Relaxed structures: Sn4S5Se3

Hydrostatic pressure was applied to Sn4S5Se3. The atoms and the lattice relaxed at each pressure.

Sn4S5Se3 (Cm), relaxed in PBE+D3(BJ):
{"group": "Cm", "cell": {"a": 24.555, "b": 3.733, "c": 6.452, "beta": 104.87}, "sites": [["S", "2a", 0.1222, 0.5, 0.2852], ["S", "2a", 0.2515, 0.5, 0.7542], ["S", "2a", 0.3744, 0.5, 0.2097], ["S", "2a", 0.4991, 0, 0.4982], ["S", "2a", 0.4993, 0.5, 0.9977], ["Se", "2a", 0.1295, 0, 0.7911], ["Se", "2a", 0.2442, 0, 0.2498], ["Se", "2a", 0.3815, 0, 0.7158], ["Sn", "2a", 0.0608, 0, 0.3901], ["Sn", "2a", 0.0613, 0.5, 0.8931], ["Sn", "2a", 0.313, 0, 0.9828], ["Sn", "2a", 0.3132, 0.5, 0.4824]]}

Sn4S5Se3 (started in Cm), at 1 GPa, relaxed in PBE+D3(BJ):
12
Lattice="-0.0002 3.7178 -0.0002 -1.5874 -0.0002 6.2258 12.0074 -1.8596 -0.1828" pbc="T T T"
S 0.047 0 0.022
Sn 4.462 1.859 0.039
Sn 10.365 -0.001 0.504
Se 8.531 1.858 1.157
S 5.612 0 1.451
Se 2.359 1.859 1.716
S -0.74 1.858 3.134
Sn 3.662 0 3.155
Sn 9.582 1.858 3.636
S 7.905 -0.001 4.3
Se 4.987 1.859 4.587
S 1.726 0 4.867

Sn4S5Se3 (started in Cm), at 2 GPa, relaxed in PBE+D3(BJ):
12
Lattice="-0.0002 3.7037 -0.0002 -1.5822 -0.0002 6.2013 11.8168 -1.8525 -0.2211" pbc="T T T"
S 0.07 -0.001 0.027
Sn 4.39 1.852 0.024
Sn 10.196 -0.001 0.467
Se 8.366 1.85 1.118
S 5.543 0 1.433
Se 2.292 1.852 1.694
Sn 3.593 0 3.129
S -0.712 1.851 3.128
Sn 9.419 1.85 3.587
S 7.741 -0.001 4.244
Se 4.92 1.852 4.555
S 1.657 0 4.833

Sn4S5Se3 (started in Cm), at 4 GPa, relaxed in PBE+D3(BJ):
12
Lattice="-0.0002 3.6774 -0.0003 -1.5721 -0.0004 6.1554 11.5547 -1.8392 -0.2669" pbc="T T T"
S 0.102 -0.001 0.036
Sn 4.292 1.839 0.005
Sn 9.964 -0.001 0.422
Se 8.141 1.837 1.069
S 5.449 0.001 1.409
Se 2.201 1.839 1.66
Sn 3.497 0.001 3.088
S -0.671 1.838 3.116
Sn 9.198 1.837 3.518
S 7.519 -0.002 4.163
Se 4.828 1.839 4.504
S 1.564 0 4.777
